Relaxed structures: InGa2PAs2

A uniaxial stress strained InGa2PAs2 along [1-100]. Positive strain is tensile. Indices refer to the conventional cell of the ordered crystal (P3m1). The atoms and the rest of the lattice relaxed, so that the only stress is the imposed one.

InGa2PAs2 (P3m1), -1.2% uniaxial strain along [1-100], relaxed in PBE:
{"group": "Cm", "cell": {"a": 7.028, "b": 4.124, "c": 10.14, "beta": 90.27}, "sites": [["As", "2a", 0.0006, 0, 0.2654], ["As", "2a", 0.3342, 0, 0.8983], ["Ga", "2a", 0.1662, 0.5, 0.3467], ["Ga", "2a", 0.333, 0, 0.6541], ["In", "2a", 0.4989, 0.5, 0.0029], ["P", "2a", 0.167, 0.5, 0.5826]]}

InGa2PAs2 (P3m1), -2.4% uniaxial strain along [1-100], relaxed in PBE:
{"group": "Cm", "cell": {"a": 6.943, "b": 4.141, "c": 10.158, "beta": 90.55}, "sites": [["As", "2a", 0.0013, 0, 0.2652], ["As", "2a", 0.335, 0, 0.8979], ["Ga", "2a", 0.1658, 0.5, 0.347], ["Ga", "2a", 0.3326, 0, 0.6542], ["In", "2a", 0.4979, 0.5, 0.0033], ["P", "2a", 0.1674, 0.5, 0.5824]]}

InGa2PAs2 (P3m1), -3.6% uniaxial strain along [1-100], relaxed in PBE:
{"group": "Cm", "cell": {"a": 6.857, "b": 4.159, "c": 10.176, "beta": 90.89}, "sites": [["As", "2a", 0.002, 0, 0.265], ["As", "2a", 0.3358, 0, 0.8975], ["Ga", "2a", 0.1652, 0.5, 0.3473], ["Ga", "2a", 0.3321, 0, 0.6543], ["In", "2a", 0.4969, 0.5, 0.0037], ["P", "2a", 0.1679, 0.5, 0.5822]]}

InGa2PAs2 (P3m1), -3.6% uniaxial strain along [1-100], other dimensions held, relaxed in PBE:
{"group": "Cm", "cell": {"a": 6.857, "b": 4.107, "c": 10.122, "beta": 90.0}, "sites": [["As", "2a", 0.003, 0, 0.735], ["As", "2a", 0.3357, 0, 0.1029], ["Ga", "2a", 0.1661, 0.5, 0.6526], ["Ga", "2a", 0.3311, 0, 0.3459], ["In", "2a", 0.4968, 0.5, 0.9959], ["P", "2a", 0.1672, 0.5, 0.4178]]}
